Trigonal In3B2P4Sb from first principles

This crystal was derived from In3Ga2P4Sb (R3m; itself made from InP by substitution) by replacing Ga by B.

How was it computed?
The geometry is from r2SCAN (our DFT code, 500 eV cutoff) under symmetry constraints. Values from PBEsol (our DFT code) follow a separate relaxation.

Computing times, on virtual CPUs of a shared AMD EPYC server
Method | k-points | One run
r2SCAN (our DFT code) | 9×9×9 | 2.4 min on 1 CPU
PBEsol (our DFT code) | 9×9×9 | 96 s on 1 CPU
SCAN+rVV10 (VASP) | 9×9×9 | not given
HSE06 (our DFT code) | 9×9×9 | 78 s on 16 CPUs
One run is the wall time to compute the 10-atom cell from scratch, at fixed geometry with those k-points, plus any analysis of its bands, orbitals and charges, which differs between methods.

An atom moved by 1.1 Å as the cell relaxed, so its bonds may not be those that it was built with. The cell's proportions changed by 38% as it relaxed. A machine-learned potential finds that this structure, once disturbed, distorts and gains at least 179 meV per atom. The formation energy's elemental references include orthorhombic P. The density of states is a broadened average over interpolated bands, and can be 20% or more from the value at the Fermi level itself.

Where are the atoms?
The crystal is trigonal (R3m). Its primitive cell in JSON:
{"lattice_angstrom": [[-1.7445, -3.0215, 0.0], [3.4889, 0.0, 0.0], [0.0, 2.0143, 19.529]], "species": ["P", "P", "P", "P", "B", "B", "In", "In", "In", "Sb"], "fractional": [[0.9102, 0.9551, 0.8654], [0.1558, 0.5779, 0.7337], [0.4678, 0.7339, 0.2018], [0.6649, 0.3325, 0.9974], [0.9773, 0.9887, 0.966], [0.2223, 0.6111, 0.8334], [0.4408, 0.2204, 0.6613], [0.5622, 0.7811, 0.3433], [0.7521, 0.376, 0.1281], [0.3464, 0.1732, 0.5197]]}

What is known of its stability?
At 0 K, r2SCAN finds no imaginary vibration at the zone centre, though PBEsol finds a vibration that is very soft or unstable. In r2SCAN it is unstable against its elements.

What does the calculation predict?
Formation energy (eV/atom): r2SCAN gives 0.069, PBEsol gives 0.101
Volume per atom (Å³): r2SCAN gives 20.59, PBEsol gives 19.30
Density of states at E_F (states/eV per atom): r2SCAN gives 0.21, PBEsol gives 0.30
Highest phonon at Γ (cm⁻¹): r2SCAN gives 741, PBEsol gives 719

It has no band gap in r2SCAN, and the states at the Fermi level are mainly P p and In p. It has none in HSE06 either.